Computed properties of TiGeSi2N4O2 (P1)

TiGeSi2N4O2 was built from GeSiN2O (Cm; itself made from Si2N2O by substitution) by replacing 50% of the Ge by Ti in an ordered pattern.

Method
VASP relaxed the cell in PBE, with PBE PAW potentials (N, O, Si, Ti_sv, Ge_d), a 520 eV cutoff, Gaussian smearing of 0.02 eV. That geometry also served for the hybrid HSE06 (VASP) and local-orbital PBE+U (SIESTA; U = 3 eV on Ti 3d).

Computing times, on virtual CPUs of a shared server
Method | k-points | One run
PBE (VASP) | 5×5×5 | not given
PBE+U (SIESTA) | 5×5×5 | 74 s on 4 CPUs
r2SCAN (VASP) | 5×5×5 | not given
HSE06 (VASP) | 3×3×3 | not given
One run is the wall time to compute the 10-atom cell from scratch, at fixed geometry with those k-points, plus any analysis of its bands, orbitals and charges, which differs between methods.

The HSE06 k-mesh misses a band edge, which was reached by a step of 0.19 eV along the PBE bands.

Structure
The crystal is triclinic (P1). Its primitive cell in POSCAR format:
TiGeSi2N4O2
1.0
-4.6666 -0.0425 2.8388
4.6637 -0.0576 2.834
-0.0083 5.1218 -0.0421
N O Si Ti Ge
4 2 2 1 1
Direct
0.665 0.0649 0.5977
0.3405 0.8643 0.1328
0.8682 0.3354 0.1196
0.0594 0.6598 0.6036
0.8253 0.8182 0.1975
0.2521 0.2653 0.7468
0.6741 0.0123 0.2662
0.0176 0.6659 0.2688
0.332 0.9803 0.7802
0.9658 0.3337 0.7721

Stability
At 0 K, PBE finds no imaginary vibration at the zone centre. Its PBE energy of mixing from GeSiN2O and TiSiN2O in the Cm structure is +19 meV/atom.

Properties
Property | Method and value
Band gap (eV) | PBE gives 2.59, HSE06 gives 4.06, PBE+U gives 2.84
Formation energy (eV/atom) | PBE gives −1.377
Volume per atom (Å³) | PBE gives 13.55
Mean static permittivity | PBE gives 8.0
Harmonic-mean electron mass (m_e) | PBE+U gives 2.041

In PBE the gap is indirect; the valence edge is mainly N p; the conduction edge is mainly Ti d.